Relaxed structures: W3MoSe8

Biaxial strain was applied to W3MoSe8 in the (001) plane. Positive strain is tensile. Indices refer to the conventional cell of the ordered crystal (Imm2). On the hexagonal axes of the simpler crystal in which Mo and W aren't told apart, (001) is of the type {10-10}. The atoms and the rest of the lattice relaxed, so that the only stress is the imposed one.

W3MoSe8 (Imm2), relaxed in PBE+D3(BJ) (VASP):
{"group": "Imm2", "cell": {"a": 3.28, "b": 25.539, "c": 5.682}, "sites": [["Mo", "2a", 0, 0, 0.3324], ["Se", "4d", 0, 0.0658, 0.6662], ["Se", "4d", 0, 0.184, 0.3334], ["Se", "4d", 0, 0.316, 0.3335], ["Se", "4d", 0, 0.4342, 0.667], ["W", "2b", 0, 0.5, 0.3343], ["W", "4d", 0, 0.25, 0.6667]]}

W3MoSe8 (Imm2), -1% biaxial strain in the (001) plane, relaxed in PBE+D3(BJ) (VASP):
{"group": "Imm2", "cell": {"a": 3.248, "b": 25.283, "c": 5.697}, "sites": [["Mo", "2a", 0, 0, 0.668], ["Se", "4d", 0, 0.0665, 0.335], ["Se", "4d", 0, 0.1832, 0.6655], ["Se", "4d", 0, 0.3168, 0.6654], ["Se", "4d", 0, 0.4334, 0.3342], ["W", "2b", 0, 0.5, 0.6659], ["W", "4d", 0, 0.25, 0.333]]}

W3MoSe8 (Imm2), -0.5% biaxial strain in the (001) plane, relaxed in PBE+D3(BJ) (VASP):
{"group": "Imm2", "cell": {"a": 3.264, "b": 25.411, "c": 5.69}, "sites": [["Mo", "2a", 0, 0, 0.6679], ["Se", "4d", 0, 0.0661, 0.3345], ["Se", "4d", 0, 0.1836, 0.666], ["Se", "4d", 0, 0.3164, 0.6659], ["Se", "4d", 0, 0.4338, 0.3337], ["W", "2b", 0, 0.5, 0.6659], ["W", "4d", 0, 0.25, 0.3331]]}

W3MoSe8 (Imm2), +0.5% biaxial strain in the (001) plane, relaxed in PBE+D3(BJ) (VASP):
{"group": "Imm2", "cell": {"a": 3.297, "b": 25.667, "c": 5.675}, "sites": [["Mo", "2a", 0, 0, 0.6675], ["Se", "4d", 0, 0.0654, 0.3332], ["Se", "4d", 0, 0.1843, 0.6672], ["Se", "4d", 0, 0.3157, 0.6671], ["Se", "4d", 0, 0.4346, 0.3325], ["W", "2b", 0, 0.5, 0.6656], ["W", "4d", 0, 0.25, 0.3334]]}

W3MoSe8 (Imm2), +1% biaxial strain in the (001) plane, relaxed in PBE+D3(BJ) (VASP):
{"group": "Imm2", "cell": {"a": 3.313, "b": 25.794, "c": 5.668}, "sites": [["Mo", "2a", 0, 0, 0.6672], ["Se", "4d", 0, 0.065, 0.3325], ["Se", "4d", 0, 0.1847, 0.6679], ["Se", "4d", 0, 0.3153, 0.6678], ["Se", "4d", 0, 0.4349, 0.3319], ["W", "2b", 0, 0.5, 0.6654], ["W", "4d", 0, 0.25, 0.3336]]}

W3MoSe8 (Imm2), +1% biaxial strain in the (001) plane, other dimensions held, relaxed in PBE+D3(BJ) (VASP):
{"group": "Imm2", "cell": {"a": 3.313, "b": 25.794, "c": 5.682}, "sites": [["Mo", "2a", 0, 0, 0.6673], ["Se", "4d", 0, 0.065, 0.3328], ["Se", "4d", 0, 0.1848, 0.6676], ["Se", "4d", 0, 0.3152, 0.6675], ["Se", "4d", 0, 0.435, 0.3322], ["W", "2b", 0, 0.5, 0.6655], ["W", "4d", 0, 0.25, 0.3335]]}
